Relaxed structures: AgBC4N4

In AgBC4N4, one Ag atom in 4 was replaced by Gd, Er or Lu. All runs used one cell of 40 atoms, in which the atoms and the lattice relaxed.

Lu substituting for Ag in AgBC4N4 (P-43m), 1 in 4, spin-polarized, relaxed in HSE06:
{"group": "I-43m", "cell": {"a": 11.54}, "sites": [["Ag", "6b", 0, 0, 0.5], ["B", "8c", 0.2472, 0.2472, 0.7528], ["C", "8c", 0.1686, 0.1686, 0.8314], ["C", "24g", 0.169, 0.3273, 0.6727], ["Lu", "2a", 0, 0, 0], ["N", "8c", 0.1103, 0.1103, 0.8897], ["N", "24g", 0.1126, 0.3852, 0.6148]]}

Lu substituting for Ag in AgBC4N4 (P-43m), 1 in 4, spin-polarized, relaxed in PBEsol:
{"group": "I-43m", "cell": {"a": 11.383}, "sites": [["Ag", "6b", 0, 0, 0.5], ["B", "8c", 0.2494, 0.2494, 0.7506], ["C", "8c", 0.1699, 0.1699, 0.8301], ["C", "24g", 0.1698, 0.1698, 0.3302], ["Lu", "2a", 0, 0, 0], ["N", "8c", 0.1101, 0.1101, 0.8899], ["N", "24g", 0.1109, 0.389, 0.611]]}

Lu substituting for Ag in AgBC4N4 (P-43m), 1 in 4, spin-polarized, relaxed in r2SCAN:
{"group": "I-43m", "cell": {"a": 11.47}, "sites": [["Ag", "6b", 0, 0, 0.5], ["B", "8c", 0.2478, 0.2478, 0.7522], ["C", "8c", 0.1688, 0.1688, 0.8312], ["C", "24g", 0.1691, 0.3284, 0.6716], ["Lu", "2a", 0, 0, 0], ["N", "8c", 0.1098, 0.1098, 0.8902], ["N", "24g", 0.112, 0.3868, 0.6132]]}

Lu substituting for Ag in AgBC4N4 (P-43m), 1 in 4, spin-polarized, relaxed in r2SCAN+D3(BJ):
{"group": "I-43m", "cell": {"a": 11.427}, "sites": [["Ag", "6b", 0, 0, 0.5], ["B", "8c", 0.2482, 0.2482, 0.7518], ["C", "8c", 0.169, 0.169, 0.831], ["C", "24g", 0.1692, 0.3288, 0.6712], ["Lu", "2a", 0, 0, 0], ["N", "8c", 0.1099, 0.1099, 0.8901], ["N", "24g", 0.1115, 0.3872, 0.6128]]}
